Relaxed structures: WMoC

One point defect at a time was put into WMoC: C vacancy (next to 4 Mo and 2 W); W vacancy. The perfect cell has 24 atoms. Its lattice was held, and the atoms relaxed.

WMoC (P21212), relaxed in r2SCAN:
{"group": "P2_12_12", "cell": {"a": 4.722, "b": 5.206, "c": 6.065}, "sites": [["C", "2a", 0, 0, 0.872], ["C", "2b", 0, 0.5, 0.6287], ["Mo", "4c", 0.2412, 0.1695, 0.1277], ["W", "4c", 0.2476, 0.6705, 0.3729]]}

WMoC (P21212), relaxed in r2SCAN+rVV10:
{"group": "P2_12_12", "cell": {"a": 4.715, "b": 5.197, "c": 6.05}, "sites": [["C", "2a", 0, 0, 0.3711], ["C", "2b", 0, 0.5, 0.128], ["Mo", "4c", 0.241, 0.3306, 0.8723], ["W", "4c", 0.2472, 0.8297, 0.6271]]}

A neutral C vacancy (next to 4 Mo and 2 W) in WMoC (P21212), 24-atom cell, relaxed in r2SCAN:
23
Lattice="-4.7225 5.2062 0 -4.7225 -5.2062 0 4.7225 0 6.0646" pbc="T T T"
Mo -3.477 -0.867 0.732
Mo -1.246 0.867 0.732
C -4.722 -2.603 0.762
Mo -5.935 0.871 0.779
C -4.722 2.603 0.75
Mo -3.51 4.335 0.779
W -3.547 -3.488 2.274
W -5.897 -1.719 2.274
W -1.19 -1.724 2.255
C -4.708 0.004 2.255
C -0.014 -0.004 2.255
W -3.532 1.724 2.255
W -1.178 -4.363 3.848
C -2.364 -2.626 3.815
W -3.557 -0.893 3.808
W 1.178 -0.843 3.848
W -1.165 0.893 3.808
C -2.359 2.626 3.815
Mo -1.14 -1.73 5.282
C -2.361 0 5.297
Mo -3.583 1.73 5.282
Mo 1.145 1.663 5.288
Mo -1.145 3.544 5.288

A neutral C vacancy (next to 4 Mo and 2 W) in WMoC (P21212), 24-atom cell, relaxed in PBEsol:
23
Lattice="-4.714 5.1771 0 -4.714 -5.1771 0 4.714 0 6.0224" pbc="T T T"
Mo -3.476 -0.863 0.729
Mo -1.238 0.863 0.729
C -4.714 2.589 0.738
C -4.714 -2.589 0.753
Mo -5.92 0.867 0.771
Mo -3.508 4.31 0.771
W -1.189 -1.716 2.24
C -4.7 0.003 2.239
C -0.014 -0.003 2.239
W -3.525 1.716 2.24
W -3.537 -3.468 2.257
W -5.891 -1.709 2.257
W -1.174 -4.34 3.819
C -2.358 -2.613 3.788
W -3.55 -0.887 3.782
W 1.174 -0.837 3.819
W -1.164 0.887 3.782
C -2.356 2.613 3.788
Mo -1.143 -1.722 5.248
Mo -3.571 1.722 5.248
C -2.357 0 5.266
Mo 1.147 1.658 5.254
Mo -1.147 3.52 5.254

A neutral C vacancy (next to 4 Mo and 2 W) in WMoC (P21212), 24-atom cell, relaxed in r2SCAN+rVV10:
23
Lattice="-4.7148 5.1971 0 -4.7148 -5.1971 0 4.7148 0 6.0499" pbc="T T T"
Mo -3.469 -0.864 0.73
Mo -1.246 0.864 0.73
C -4.715 2.599 0.746
C -4.715 -2.599 0.76
Mo -5.926 0.869 0.777
Mo -3.504 4.329 0.777
W -1.189 -1.723 2.249
C -4.7 0.004 2.249
C -0.015 -0.004 2.249
W -3.526 1.723 2.249
W -3.539 -3.481 2.268
W -5.89 -1.716 2.268
W -1.173 -4.357 3.84
C -2.36 -2.621 3.807
W -3.553 -0.891 3.799
W 1.173 -0.84 3.84
W -1.162 0.891 3.799
C -2.355 2.621 3.807
Mo -1.136 -1.726 5.268
C -2.357 0 5.284
Mo -3.579 1.726 5.268
Mo 1.145 1.657 5.275
Mo -1.145 3.54 5.275

A neutral W vacancy in WMoC (P21212), 24-atom cell, relaxed in r2SCAN:
23
Lattice="-4.7225 5.2062 0 -4.7225 -5.2062 0 4.7225 0 6.0646" pbc="T T T"
C -4.76 -2.622 0.747
Mo -3.506 -0.911 0.812
Mo -5.92 0.891 0.783
Mo -1.255 0.858 0.775
C -4.691 2.597 0.78
Mo -3.497 4.34 0.794
W -5.913 -1.694 2.221
W -1.229 -1.711 2.247
W -3.515 1.645 2.241
W -3.528 -3.431 2.273
C -4.799 0.032 2.339
C 0.029 0.008 2.274
C -2.339 -2.612 3.769
W -3.615 -0.863 3.816
W -1.155 0.891 3.792
C -2.357 2.613 3.779
W 1.12 -0.911 3.877
Mo -1.143 -1.73 5.209
C -2.353 -0.016 5.287
C 2.375 -0.009 5.256
Mo 1.194 1.711 5.267
Mo -3.479 1.752 5.338
Mo -1.165 3.495 5.296

A neutral W vacancy in WMoC (P21212), 24-atom cell, relaxed in PBEsol:
23
Lattice="-4.714 5.1771 0 -4.714 -5.1771 0 4.714 0 6.0224" pbc="T T T"
C -4.745 -2.604 0.741
Mo -3.506 -0.895 0.8
Mo -5.906 0.881 0.774
Mo -1.244 0.853 0.767
C -4.686 2.583 0.765
Mo -3.497 4.313 0.78
W -5.904 -1.688 2.21
W -1.225 -1.702 2.233
W -3.515 1.644 2.229
W -3.52 -3.417 2.258
C -4.796 0.036 2.332
C 0.026 0.008 2.256
C -2.321 -2.612 3.748
W -3.597 -0.865 3.784
W 1.124 -0.898 3.843
W -1.157 0.883 3.766
C -2.356 2.595 3.754
Mo -1.143 -1.721 5.184
C 2.38 0 5.217
Mo 1.19 1.705 5.234
C -2.351 -0.015 5.255
Mo -3.48 1.739 5.299
Mo -1.171 3.472 5.263

A neutral W vacancy in WMoC (P21212), 24-atom cell, relaxed in r2SCAN+rVV10:
23
Lattice="-4.7148 5.1971 0 -4.7148 -5.1971 0 4.7148 0 6.0499" pbc="T T T"
C -4.75 -2.616 0.748
Mo -3.5 -0.904 0.809
Mo -5.912 0.888 0.781
Mo -1.252 0.857 0.771
C -4.685 2.592 0.779
Mo -3.492 4.33 0.791
W -5.905 -1.691 2.217
W -1.229 -1.707 2.242
W -3.51 1.643 2.236
W -3.519 -3.427 2.267
C -4.797 0.036 2.341
C 0.028 0.009 2.266
C -2.33 -2.613 3.762
W -3.61 -0.863 3.807
W -1.151 0.889 3.784
C -2.353 2.607 3.771
W 1.119 -0.908 3.864
Mo -1.139 -1.729 5.198
C 2.376 -0.006 5.237
C -2.349 -0.017 5.274
Mo -3.478 1.748 5.323
Mo 1.189 1.708 5.253
Mo -1.162 3.488 5.283
